Relaxed structures: Ti2Ru2CoCuAl2

The Cu and Ru atoms of Ti2Ru2CoCuAl2 were arranged in different patterns on the sites that they share. All patterns used one cell of 16 atoms with 6 of these sites, and the atoms and the lattice relaxed.

Ti2Ru2CoCuAl2 (P-4m2), P-4m2 order with 100% unlike pairs, relaxed in r2SCAN (our DFT code):
{"group": "P-4m2", "cell": {"a": 4.216, "c": 5.992}, "sites": [["Al", "2g", 0, 0.5, 0.2497], ["Co", "1a", 0, 0, 0], ["Cu", "1c", 0.5, 0.5, 0.5], ["Ru", "1b", 0.5, 0.5, 0], ["Ru", "1d", 0, 0, 0.5], ["Ti", "2g", 0, 0.5, 0.7551]]}

Ti2Ru2CoCuAl2 (P-4m2), P-4m2 order with 100% unlike pairs, relaxed in PBEsol (our DFT code):
{"group": "P-4m2", "cell": {"a": 4.197, "c": 5.973}, "sites": [["Al", "2g", 0, 0.5, 0.2499], ["Co", "1a", 0, 0, 0], ["Cu", "1c", 0.5, 0.5, 0.5], ["Ru", "1b", 0.5, 0.5, 0], ["Ru", "1d", 0, 0, 0.5], ["Ti", "2g", 0, 0.5, 0.7564]]}

Ti2Ru2CoCuAl2 (P-4m2), P-4m2 order with 100% unlike pairs, relaxed in SOGGA (VASP):
{"group": "P-4m2", "cell": {"a": 4.189, "c": 5.962}, "sites": [["Al", "2g", 0, 0.5, 0.2498], ["Co", "1a", 0, 0, 0], ["Cu", "1c", 0.5, 0.5, 0.5], ["Ru", "1b", 0.5, 0.5, 0], ["Ru", "1d", 0, 0, 0.5], ["Ti", "2g", 0, 0.5, 0.7563]]}

Ti2Ru2CoCuAl2 (P-4m2), P-4m2 order with 100% unlike pairs, relaxed in r2SCAN+rVV10 (our DFT code):
{"group": "P-4m2", "cell": {"a": 4.206, "c": 5.977}, "sites": [["Al", "2g", 0, 0.5, 0.2497], ["Co", "1a", 0, 0, 0], ["Cu", "1c", 0.5, 0.5, 0.5], ["Ru", "1b", 0.5, 0.5, 0], ["Ru", "1d", 0, 0, 0.5], ["Ti", "2g", 0, 0.5, 0.7551]]}

Ti2Ru2CoCuAl2 (P-4m2), P-4m2 order with 67% unlike pairs, relaxed in r2SCAN (our DFT code):
{"group": "P-4m2", "cell": {"a": 4.166, "c": 6.138}, "sites": [["Al", "2g", 0, 0.5, 0.2475], ["Co", "1a", 0, 0, 0], ["Cu", "1d", 0, 0, 0.5], ["Ru", "1b", 0.5, 0.5, 0], ["Ru", "1c", 0.5, 0.5, 0.5], ["Ti", "2g", 0, 0.5, 0.7588]]}

Ti2Ru2CoCuAl2 (P-4m2), P-4m2 order with 67% unlike pairs, relaxed in PBEsol (our DFT code):
{"group": "P-4m2", "cell": {"a": 4.148, "c": 6.115}, "sites": [["Al", "2g", 0, 0.5, 0.2481], ["Co", "1a", 0, 0, 0], ["Cu", "1d", 0, 0, 0.5], ["Ru", "1b", 0.5, 0.5, 0], ["Ru", "1c", 0.5, 0.5, 0.5], ["Ti", "2g", 0, 0.5, 0.7594]]}

Ti2Ru2CoCuAl2 (P-4m2), P-4m2 order with 67% unlike pairs, relaxed in SOGGA (VASP):
{"group": "P-4m2", "cell": {"a": 4.141, "c": 6.101}, "sites": [["Al", "2g", 0, 0.5, 0.248], ["Co", "1a", 0, 0, 0], ["Cu", "1d", 0, 0, 0.5], ["Ru", "1b", 0.5, 0.5, 0], ["Ru", "1c", 0.5, 0.5, 0.5], ["Ti", "2g", 0, 0.5, 0.7592]]}

Ti2Ru2CoCuAl2 (P-4m2), P-4m2 order with 67% unlike pairs, relaxed in r2SCAN+rVV10 (our DFT code):
{"group": "P-4m2", "cell": {"a": 4.156, "c": 6.124}, "sites": [["Al", "2g", 0, 0.5, 0.2476], ["Co", "1a", 0, 0, 0], ["Cu", "1d", 0, 0, 0.5], ["Ru", "1b", 0.5, 0.5, 0], ["Ru", "1c", 0.5, 0.5, 0.5], ["Ti", "2g", 0, 0.5, 0.7586]]}

Ti2Ru2CoCuAl2 (I-4), relaxed in PBEsol (our DFT code):
{"group": "I-4", "cell": {"a": 5.968, "c": 11.836}, "sites": [["Al", "8g", 0.2474, 0.2489, 0.1268], ["Co", "4e", 0, 0, 0.2511], ["Cu", "2a", 0, 0, 0], ["Cu", "2c", 0, 0.5, 0.25], ["Ru", "2b", 0, 0, 0.5], ["Ru", "2d", 0, 0.5, 0.75], ["Ru", "4f", 0, 0.5, 0.0019], ["Ti", "8g", 0.2443, 0.7513, 0.6265]]}

Ti2Ru2CoCuAl2 (I-4), relaxed in SOGGA (VASP):
{"group": "I-4", "cell": {"a": 5.955, "c": 11.815}, "sites": [["Al", "8g", 0.2475, 0.249, 0.1268], ["Co", "4e", 0, 0, 0.2511], ["Cu", "2a", 0, 0, 0], ["Cu", "2c", 0, 0.5, 0.25], ["Ru", "2b", 0, 0, 0.5], ["Ru", "2d", 0, 0.5, 0.75], ["Ru", "4f", 0, 0.5, 0.0018], ["Ti", "8g", 0.2445, 0.7512, 0.6266]]}

Ti2Ru2CoCuAl2 (I-4), relaxed in r2SCAN+rVV10 (our DFT code):
{"group": "I-4", "cell": {"a": 5.978, "c": 11.856}, "sites": [["Al", "8g", 0.248, 0.249, 0.1267], ["Co", "4e", 0, 0, 0.2508], ["Cu", "2a", 0, 0, 0], ["Cu", "2c", 0, 0.5, 0.25], ["Ru", "2b", 0, 0, 0.5], ["Ru", "2d", 0, 0.5, 0.75], ["Ru", "4f", 0, 0.5, 0.0021], ["Ti", "8g", 0.245, 0.7511, 0.6265]]}

Ti2Ru2CoCuAl2 (P-4m2), P-4m2 order with 33% unlike pairs, relaxed in r2SCAN (our DFT code):
{"group": "P-4m2", "cell": {"a": 4.258, "c": 5.877}, "sites": [["Al", "2g", 0, 0.5, 0.2442], ["Co", "1a", 0, 0, 0], ["Cu", "1b", 0.5, 0.5, 0], ["Ru", "1c", 0.5, 0.5, 0.5], ["Ru", "1d", 0, 0, 0.5], ["Ti", "2g", 0, 0.5, 0.7497]]}

Ti2Ru2CoCuAl2 (P-4m2), P-4m2 order with 33% unlike pairs, relaxed in PBEsol (our DFT code):
{"group": "P-4m2", "cell": {"a": 4.24, "c": 5.853}, "sites": [["Al", "2g", 0, 0.5, 0.243], ["Co", "1a", 0, 0, 0], ["Cu", "1b", 0.5, 0.5, 0], ["Ru", "1c", 0.5, 0.5, 0.5], ["Ru", "1d", 0, 0, 0.5], ["Ti", "2g", 0, 0.5, 0.7495]]}

Ti2Ru2CoCuAl2 (P-4m2), P-4m2 order with 33% unlike pairs, relaxed in SOGGA (VASP):
{"group": "P-4m2", "cell": {"a": 4.231, "c": 5.843}, "sites": [["Al", "2g", 0, 0.5, 0.2431], ["Co", "1a", 0, 0, 0], ["Cu", "1b", 0.5, 0.5, 0], ["Ru", "1c", 0.5, 0.5, 0.5], ["Ru", "1d", 0, 0, 0.5], ["Ti", "2g", 0, 0.5, 0.7497]]}

Ti2Ru2CoCuAl2 (P-4m2), P-4m2 order with 33% unlike pairs, relaxed in r2SCAN+rVV10 (our DFT code):
{"group": "P-4m2", "cell": {"a": 4.248, "c": 5.863}, "sites": [["Al", "2g", 0, 0.5, 0.2441], ["Co", "1a", 0, 0, 0], ["Cu", "1b", 0.5, 0.5, 0], ["Ru", "1c", 0.5, 0.5, 0.5], ["Ru", "1d", 0, 0, 0.5], ["Ti", "2g", 0, 0.5, 0.75]]}
